Relaxed structures: SrCl2

In SrCl2, one Cl atom in 16 was replaced by S or Br. All runs used one cell of 24 atoms, in which the atoms and the lattice relaxed.

SrCl2 (Fm-3m), relaxed in revPBE (SIESTA):
{"group": "Fm-3m", "cell": {"a": 7.092}, "sites": [["Cl", "8c", 0.25, 0.25, 0.25], ["Sr", "4a", 0, 0, 0]]}

S substituting for Cl in SrCl2 (Fm-3m), 1 in 16, spin-polarized, relaxed in r2SCAN (VASP):
{"group": "F-43m", "cell": {"a": 14.005}, "sites": [["Cl", "4a", 0, 0, 0], ["Cl", "4b", 0, 0, 0.5], ["Cl", "4c", 0.25, 0.25, 0.25], ["Cl", "24f", 0, 0, 0.2499], ["Cl", "24g", 0.0006, 0.25, 0.25], ["S", "4d", 0.25, 0.25, 0.75], ["Sr", "16e", 0.1243, 0.1243, 0.6243], ["Sr", "16e", 0.1247, 0.1247, 0.1247]]}

S substituting for Cl in SrCl2 (Fm-3m), 1 in 16, spin-polarized, relaxed in PBE (VASP):
{"group": "F-43m", "cell": {"a": 14.101}, "sites": [["Cl", "4a", 0, 0, 0], ["Cl", "4b", 0, 0, 0.5], ["Cl", "4c", 0.25, 0.25, 0.25], ["Cl", "24f", 0, 0, 0.2498], ["Cl", "24g", 0.0006, 0.25, 0.25], ["S", "4d", 0.25, 0.25, 0.75], ["Sr", "16e", 0.1245, 0.1245, 0.6245], ["Sr", "16e", 0.1246, 0.1246, 0.1246]]}

S substituting for Cl in SrCl2 (Fm-3m), 1 in 16, spin-polarized, relaxed in revPBE (SIESTA):
{"group": "F-43m", "cell": {"a": 14.203}, "sites": [["Cl", "4a", 0, 0, 0], ["Cl", "4b", 0, 0, 0.5], ["Cl", "4c", 0.25, 0.25, 0.25], ["Cl", "24f", 0, 0, 0.2498], ["Cl", "24g", 0.0004, 0.25, 0.25], ["S", "4d", 0.25, 0.25, 0.75], ["Sr", "16e", 0.1244, 0.1244, 0.6244], ["Sr", "16e", 0.1247, 0.1247, 0.1247]]}

Br substituting for Cl in SrCl2 (Fm-3m), 1 in 16, relaxed in r2SCAN (VASP):
{"group": "F-43m", "cell": {"a": 14.043}, "sites": [["Br", "4d", 0.25, 0.25, 0.75], ["Cl", "4a", 0, 0, 0], ["Cl", "4b", 0, 0, 0.5], ["Cl", "4c", 0.25, 0.25, 0.25], ["Cl", "24f", 0, 0, 0.2504], ["Cl", "24g", 0.0017, 0.25, 0.25], ["Sr", "16e", 0.1229, 0.1229, 0.6229], ["Sr", "16e", 0.1253, 0.1253, 0.1253]]}

Br substituting for Cl in SrCl2 (Fm-3m), 1 in 16, relaxed in PBE (VASP):
{"group": "F-43m", "cell": {"a": 14.143}, "sites": [["Br", "4d", 0.25, 0.25, 0.75], ["Cl", "4a", 0, 0, 0], ["Cl", "4b", 0, 0, 0.5], ["Cl", "4c", 0.25, 0.25, 0.25], ["Cl", "24f", 0, 0, 0.2506], ["Cl", "24g", 0.0017, 0.25, 0.25], ["Sr", "16e", 0.1228, 0.1228, 0.6228], ["Sr", "16e", 0.1254, 0.1254, 0.1254]]}

Br substituting for Cl in SrCl2 (Fm-3m), 1 in 16, relaxed in revPBE (SIESTA):
{"group": "F-43m", "cell": {"a": 14.24}, "sites": [["Br", "4d", 0.25, 0.25, 0.75], ["Cl", "4a", 0, 0, 0], ["Cl", "4b", 0, 0, 0.5], ["Cl", "4c", 0.25, 0.25, 0.25], ["Cl", "24f", 0, 0, 0.2505], ["Cl", "24g", 0.0014, 0.25, 0.25], ["Sr", "16e", 0.1228, 0.1228, 0.6228], ["Sr", "16e", 0.1254, 0.1254, 0.1254]]}
